In2BiBr (P-6m2)

In2BiBr was derived from In2AsBr (P-6m2; itself made from GaSe by substitution) by replacing As by Bi.

rev-vdW-DF2: plane-wave DFT (VASP), gave the structure

Computing times, on virtual CPUs of a shared server
Method | k-points | One run
rev-vdW-DF2 (VASP) | 10×10×2 | 2.4 min on 6 CPUs
MS2 (VASP) | 10×10×2 | 6.2 min on 4 CPUs
One run is the wall time to compute the 8-atom cell from scratch, at fixed geometry with those k-points, plus any analysis of its bands, orbitals and charges, which differs between methods.

An atom moved by 1.0 Å as the cell relaxed, so its bonds may not be those that it was built with. The cell's proportions changed by 58% as it relaxed. The density of states is a broadened average over interpolated bands, and can be 20% or more from the value at the Fermi level itself. The orbitals' densities at the program's own Fermi level add up to more than the rev-vdW-DF2 density of states. Two such values in three are over 10% too low, and some by half. The formation energy's elemental references include the Br2 molecule.

Property | rev-vdW-DF2
Formation energy (eV/atom) | −0.243
Volume per atom (Å³) | 37.48
Density of states at E_F (states/eV per atom) | 0.10

It has no band gap in rev-vdW-DF2, and the states at the Fermi level are mainly Bi p and In p.

The crystal is hexagonal (P-6m2). Its primitive cell in POSCAR format:
In2BiBr
1.0
5.0391 0 0
-2.5196 4.364 0
0 0 13.6352
Bi Br In
2 2 4
Direct
0 0 0.3306
0 0 0.6694
0.3333 0.6667 0.8737
0.3333 0.6667 0.1263
0 0 0.89
0.3333 0.6667 0.3941
0.3333 0.6667 0.6059
0 0 0.11